Crystal record: HfZrTaCu (I4/mmm)

HfZrTaCu was derived from HfZr2Cu (P4/mmm) by replacing 50% of the Zr by Ta in an ordered pattern.

Method
Structure relaxed by r2SCAN in our DFT code. Relaxed separately: the hybrid HSE06 (our DFT code), PBEsol (our DFT code) and the machine-learned potential PET-OMat-S.

Computing times, on virtual CPUs of a shared AMD EPYC server
Method | k-points | One run
r2SCAN (our DFT code) | 8×8×8 | 64 s on 1 CPU
r2SCAN (GPAW) | 8×8×8 | not given
PBEsol (our DFT code) | 8×8×8 | 41 s on 1 CPU
r2SCAN+SOC (our DFT code) | 8×8×8 | 94 s on 2 CPUs
HSE06 (our DFT code) | 7×7×7 | 43 s on 8 CPUs
HISS (our DFT code) | 7×7×7 | 45 s on 8 CPUs
PET-OMat-S | n/a | under 1 s on 1 CPU
One run is the wall time to compute the 8-atom cell from scratch, at fixed geometry with those k-points, plus any analysis of its bands, orbitals and charges, which differs between methods.

HSE06 tends to make a metal's bands too wide and its moments too large, so a GGA is often nearer to measurement. The density of states is a broadened average over interpolated bands, and can be 20% or more from the value at the Fermi level itself.

Structure
Tetragonal, I4/mmm (No. 139), with a = 4.389 Å, c = 15.571 Å
Cu 4d (0, 1/2, 1/4)
Ta 4e (0, 0, 0.1348)
Zr 4e (0, 0, 0.3573)
Hf 4c (0, 1/2, 0)

Stability
At 0 K, r2SCAN finds no imaginary vibration at the zone centre. In r2SCAN it is unstable against its elements.

Properties
Property | Method and value
Formation energy (eV/atom) | r2SCAN gives 0.063, HSE06 gives 0.073, PBEsol gives 0.057, PET-OMat-S gives 0.031
Volume per atom (Å³) | r2SCAN gives 18.75, HSE06 gives 18.96, PBEsol gives 18.22, PET-OMat-S gives 18.91
Bulk modulus (GPa) | HSE06 gives 133, PBEsol gives 141, PET-OMat-S gives 128
Density of states within 0.4 eV of E_F (states/eV per atom) | r2SCAN gives 0.87, HSE06 gives 0.69, PBEsol gives 0.94
Shear modulus (GPa) | HSE06 gives 46, PBEsol gives 38, PET-OMat-S gives 55
Debye temperature from elasticity (K) | HSE06 gives 254, PBEsol gives 231, PET-OMat-S gives 276

It has no band gap in r2SCAN. It has none in HSE06 or HISS either.